Relaxed structures: Mo2VS4Se2

In Mo2VS4Se2, every Mo atom was replaced by Zr, Hf or Re. Each began in the structure of Mo2VS4Se2, and the atoms and the lattice relaxed within its symmetry.

Hf2VS4Se2 (P3m1), spin-polarized, unstable to distortion according to a learned potential, relaxed in rev-vdW-DF2 (VASP):
{"group": "P3m1", "cell": {"a": 3.459, "c": 19.047}, "sites": [["Hf", "1a", 0, 0, 0.3507], ["Hf", "1b", "1/3", "2/3", 0.6749], ["S", "1a", 0, 0, 0.5923], ["S", "1a", 0, 0, 0.7582], ["S", "1b", "1/3", "2/3", 0.2676], ["S", "1b", "1/3", "2/3", 0.4336], ["Se", "1b", "1/3", "2/3", 0.0814], ["Se", "1b", "1/3", "2/3", 0.9175], ["V", "1a", 0, 0, 0.9994]]}

Hf2VS4Se2 (P3m1), held on the lattice of Mo2VS4Se2, spin-polarized, relaxed in rev-vdW-DF2 (VASP):
{"group": "P3m1", "cell": {"a": 3.207, "c": 19.247}, "sites": [["Hf", "1a", 0, 0, 0.3494], ["Hf", "1b", "1/3", "2/3", 0.6742], ["S", "1a", 0, 0, 0.5885], ["S", "1a", 0, 0, 0.7604], ["S", "1b", "1/3", "2/3", 0.2635], ["S", "1b", "1/3", "2/3", 0.4353], ["Se", "1b", "1/3", "2/3", 0.086], ["Se", "1b", "1/3", "2/3", 0.9168], ["V", "1a", 0, 0, 0.0014]]}
